Sn5Si6 (C2/c)

The starting structure is that of Cu6Sn5 (C2/c), with Cu replaced by Si.

Method
PBEsol: plane-wave DFT (VASP), gave the structure
PET-OMat-S: machine-learned potential, relaxed for itself

Computing times, on virtual CPUs of a shared server
Method | k-points | One run
PBEsol (VASP) | 5×5×3 | 4.1 min on 4 CPUs
TPSS (VASP) | 5×5×3 | 5.6 min on 16 CPUs
PET-OMat-S | n/a | under 1 s on 1 CPU
One run is the wall time to compute the 22-atom cell from scratch, at fixed geometry with those k-points, plus any analysis of its bands, orbitals and charges, which differs between methods.

A machine-learned potential finds that this structure, once disturbed, distorts and gains at least 49 meV per atom. The density of states is a broadened average over interpolated bands, and can be 20% or more from the value at the Fermi level itself. The k-mesh alone can make changes of about 3% in the density of states, so its trend here is hardly resolved.

Structure
The crystal is monoclinic, C2/c (No. 15), with a = 9.040 Å, b = 8.686 Å, c = 12.088 Å, β = 98.3°. Its sites are Si 8f (0.417, 0.029, 0.1582), 8f (0.162, 0.022, 0.6836), 4a (0, 0, 0), 4e (0, 0.220, 3/4); Sn 8f (0.095, 0.698, 0.0162), 8f (0.251, 0.385, 0.0862), 4e (0, 0.219, 1/4).

Properties
Formation energy (eV/atom): PBEsol gives 0.268, PET-OMat-S gives 0.335
Volume per atom (Å³): PBEsol gives 21.35, PET-OMat-S gives 22.39
Density of states within 0.4 eV of E_F (states/eV per atom): PBEsol gives 0.46

It has no band gap in PBEsol, and the states at the Fermi level are mainly Sn p and Si p. The tight-binding model GFN1-xTB has no result, as it failed a test of convergence.

Stability
At 0 K, PET-OMat-S finds almost no stiffness against one strain. In PBEsol it is unstable against its elements.